Relaxed structures: CoCuAl

In CoCuAl, one Cu atom in 8 was replaced by Zn or Pt. All runs used one cell of 24 atoms, in which the atoms and the lattice relaxed.

CoCuAl (F-43m), relaxed in PBEsol:
{"group": "F-43m", "cell": {"a": 5.464}, "sites": [["Al", "4d", 0.25, 0.25, 0.75], ["Co", "4c", 0.25, 0.25, 0.25], ["Cu", "4b", 0, 0, 0.5]]}

Zn substituting for Cu in CoCuAl (F-43m), 1 in 8, spin-polarized, relaxed in PBEsol:
{"group": "F-43m", "cell": {"a": 10.959}, "sites": [["Al", "16e", 0.1249, 0.1249, 0.8751], ["Al", "16e", 0.1295, 0.1295, 0.3705], ["Co", "16e", 0.1242, 0.1242, 0.6242], ["Co", "16e", 0.1246, 0.1246, 0.1246], ["Cu", "4a", 0, 0, 0], ["Cu", "24g", 0.0016, 0.25, 0.75], ["Zn", "4b", 0, 0, 0.5]]}

Zn substituting for Cu in CoCuAl (F-43m), 1 in 8, spin-polarized, relaxed in r2SCAN (doubtful):
{"group": "F-43m", "cell": {"a": 11.171}, "sites": [["Al", "16e", 0.1196, 0.1196, 0.8804], ["Al", "16e", 0.1261, 0.1261, 0.3739], ["Co", "16e", 0.124, 0.124, 0.124], ["Co", "16e", 0.1256, 0.1256, 0.6256], ["Cu", "4c", 0.25, 0.25, 0.25], ["Cu", "24f", 0, 0, 0.2555], ["Zn", "4d", 0.25, 0.25, 0.75]]}

Pt substituting for Cu in CoCuAl (F-43m), 1 in 8, spin-polarized, relaxed in PBEsol (doubtful):
{"group": "F-43m", "cell": {"a": 11.022}, "sites": [["Al", "16e", 0.1246, 0.1246, 0.3754], ["Al", "16e", 0.13, 0.13, 0.87], ["Co", "16e", 0.124, 0.124, 0.624], ["Co", "16e", 0.1291, 0.1291, 0.1291], ["Cu", "4b", 0, 0, 0.5], ["Cu", "24g", 0.0005, 0.25, 0.25], ["Pt", "4a", 0, 0, 0]]}

Pt substituting for Cu in CoCuAl (F-43m), 1 in 8, spin-polarized, relaxed in r2SCAN (doubtful):
{"group": "F-43m", "cell": {"a": 11.227}, "sites": [["Al", "16e", 0.1228, 0.1228, 0.8772], ["Al", "16e", 0.1246, 0.1246, 0.3754], ["Co", "16e", 0.1143, 0.1143, 0.6143], ["Co", "16e", 0.1202, 0.1202, 0.1202], ["Cu", "4c", 0.25, 0.25, 0.25], ["Cu", "24f", 0, 0, 0.2493], ["Pt", "4d", 0.25, 0.25, 0.75]]}
